Relaxed structures: Pt3NiGe2Si2

Biaxial strain was applied to Pt3NiGe2Si2 in the (001) plane. Positive strain is tensile. Indices refer to the conventional cell of the ordered crystal (Pm). The atoms and the rest of the lattice relaxed, so that the only stress is the imposed one.

Pt3NiGe2Si2 (Pm), relaxed in PBE (GPAW):
{"group": "Pm", "cell": {"a": 5.66, "b": 3.594, "c": 6.043, "beta": 90.38}, "sites": [["Ge", "1a", 0.6746, 0, 0.9312], ["Ge", "1b", 0.8027, 0.5, 0.4062], ["Ni", "1a", 0.491, 0, 0.3041], ["Pt", "1a", 0.0206, 0, 0.1978], ["Pt", "1b", 0.0099, 0.5, 0.8065], ["Pt", "1b", 0.4881, 0.5, 0.6821], ["Si", "1a", 0.1896, 0, 0.5775], ["Si", "1b", 0.3235, 0.5, 0.0946]]}

Pt3NiGe2Si2 (Pm), -2.4% biaxial strain in the (001) plane, relaxed in PBE (GPAW):
{"group": "Pm", "cell": {"a": 5.524, "b": 3.508, "c": 6.207, "beta": 90.57}, "sites": [["Ge", "1a", 0.6722, 0, 0.9361], ["Ge", "1b", 0.8019, 0.5, 0.4099], ["Ni", "1a", 0.495, 0, 0.3038], ["Pt", "1a", 0.0202, 0, 0.1981], ["Pt", "1b", 0.008, 0.5, 0.8062], ["Pt", "1b", 0.4892, 0.5, 0.6826], ["Si", "1a", 0.1891, 0, 0.5725], ["Si", "1b", 0.3244, 0.5, 0.0907]]}

Pt3NiGe2Si2 (Pm), -1.2% biaxial strain in the (001) plane, relaxed in PBE (GPAW):
{"group": "Pm", "cell": {"a": 5.592, "b": 3.551, "c": 6.122, "beta": 90.48}, "sites": [["Ge", "1a", 0.6733, 0, 0.9337], ["Ge", "1b", 0.8024, 0.5, 0.408], ["Ni", "1a", 0.4931, 0, 0.3041], ["Pt", "1a", 0.0205, 0, 0.1978], ["Pt", "1b", 0.0088, 0.5, 0.8063], ["Pt", "1b", 0.4887, 0.5, 0.6824], ["Si", "1a", 0.1893, 0, 0.575], ["Si", "1b", 0.3239, 0.5, 0.0927]]}

Pt3NiGe2Si2 (Pm), +1.2% biaxial strain in the (001) plane, relaxed in PBE (GPAW):
{"group": "Pm", "cell": {"a": 5.728, "b": 3.637, "c": 5.969, "beta": 90.27}, "sites": [["Ge", "1a", 0.6757, 0, 0.9287], ["Ge", "1b", 0.8033, 0.5, 0.4047], ["Ni", "1a", 0.4884, 0, 0.3037], ["Pt", "1a", 0.0203, 0, 0.1979], ["Pt", "1b", 0.0114, 0.5, 0.8069], ["Pt", "1b", 0.4878, 0.5, 0.6815], ["Si", "1a", 0.1899, 0, 0.58], ["Si", "1b", 0.3232, 0.5, 0.0965]]}

Pt3NiGe2Si2 (Pm), +2.4% biaxial strain in the (001) plane, relaxed in PBE (GPAW):
{"group": "Pm", "cell": {"a": 5.796, "b": 3.68, "c": 5.897, "beta": 90.18}, "sites": [["Ge", "1a", 0.6766, 0, 0.9263], ["Ge", "1b", 0.8042, 0.5, 0.4034], ["Ni", "1a", 0.4853, 0, 0.3032], ["Pt", "1a", 0.0198, 0, 0.1982], ["Pt", "1b", 0.0133, 0.5, 0.8074], ["Pt", "1b", 0.4875, 0.5, 0.6807], ["Si", "1a", 0.1902, 0, 0.5826], ["Si", "1b", 0.3231, 0.5, 0.0982]]}

Pt3NiGe2Si2 (Pm), +2.4% biaxial strain in the (001) plane, other dimensions held, relaxed in PBE (GPAW):
{"group": "Pm", "cell": {"a": 5.796, "b": 3.68, "c": 6.043, "beta": 90.39}, "sites": [["Ge", "1a", 0.6775, 0, 0.9282], ["Ge", "1b", 0.8026, 0.5, 0.4055], ["Ni", "1a", 0.4842, 0, 0.3012], ["Pt", "1a", 0.018, 0, 0.2002], ["Pt", "1b", 0.0157, 0.5, 0.8059], ["Pt", "1b", 0.4904, 0.5, 0.6823], ["Si", "1a", 0.1923, 0, 0.5804], ["Si", "1b", 0.3194, 0.5, 0.0963]]}
